Tetragonal BaCd2Sb from first principles

This crystal was derived from BaIn2Sb (P4mm) by replacing In by Cd.

Method
The geometry is from r2SCAN (our DFT code, 500 eV cutoff) under symmetry constraints. Values from the hybrid HSE06 (our DFT code) follow a separate relaxation.

Computing times, on virtual CPUs of a shared AMD EPYC server
Method | k-points | One run
r2SCAN (our DFT code) | 9×9×7 | 61 s on 1 CPU
r2SCAN (VASP) | 9×9×7 | not given
r2SCAN+D3(BJ) (VASP) | 9×9×7 | not given
SCAN+rVV10 (VASP) | 9×9×7 | not given
HISS (our DFT code) | 7×7×6 | 52 s on 4 CPUs
HSE06 (our DFT code) | 7×7×6 | 53 s on 4 CPUs
One run is the wall time to compute the 4-atom cell from scratch, at fixed geometry with those k-points, plus any analysis of its bands, orbitals and charges, which differs between methods.

A machine-learned potential finds that this structure, once disturbed, distorts and gains at least 63 meV per atom. The plasma energy is the unscreened one, from the bands' slopes on the Fermi surface, which was sampled on a fine grid of its own, and not on the k-mesh. It is not the plasmon's energy, which is shifted by transitions between bands. Among metals that have been measured, Drude fits to optical data mostly come within 10% of such values for simple and noble metals. They are up to about 40% lower for transition metals and their compounds, and lower still for strongly correlated ones. The mean over directions is a root mean square. The product ρλ of resistivity and mean free path follows from the Fermi surface alone, which was sampled on a fine grid of its own, and not on the k-mesh. It assumes one mean free path λ for all electrons, and gives neither ρ nor λ by itself. The smaller it is, the less resistivity a thin film's or wire's surfaces add. As a guide to real films it is rough: among metals that have been measured, fits to resistivity against thickness match it for some, and are larger for most, at times tenfold. The mean over directions is a harmonic one. HSE06 tends to make a metal's bands too wide and its moments too large, so a GGA is often nearer to measurement.

Structure
The crystal is tetragonal (P4mm). Its primitive cell in POSCAR format:
BaCd2Sb
1.0
4.4637 0 0
0 4.4637 0
0 0 6.6328
Cd Sb Ba
2 1 1
Direct
0.5 0 0.4693
0 0.5 0.4693
0.5 0.5 0.7787
0 0 0.9936

Properties
Formation energy (eV/atom): r2SCAN gives −0.462, HSE06 gives −0.434
Volume per atom (Å³): r2SCAN gives 33.04, HSE06 gives 33.30
Drude plasma energy (mean over directions), in eV: r2SCAN gives 3.11
Resistivity times mean free path, ρλ (mean over directions), in 10⁻¹⁶ Ω m²: r2SCAN gives 27.8

It has no band gap in r2SCAN, and the states at the Fermi level are mainly Cd s and Sb p. It has none in HISS or HSE06 either.

Stability
At 0 K, PBEsol in our DFT code finds no imaginary vibration at the zone centre, though the hybrid HISS in our DFT code finds almost no stiffness against one strain.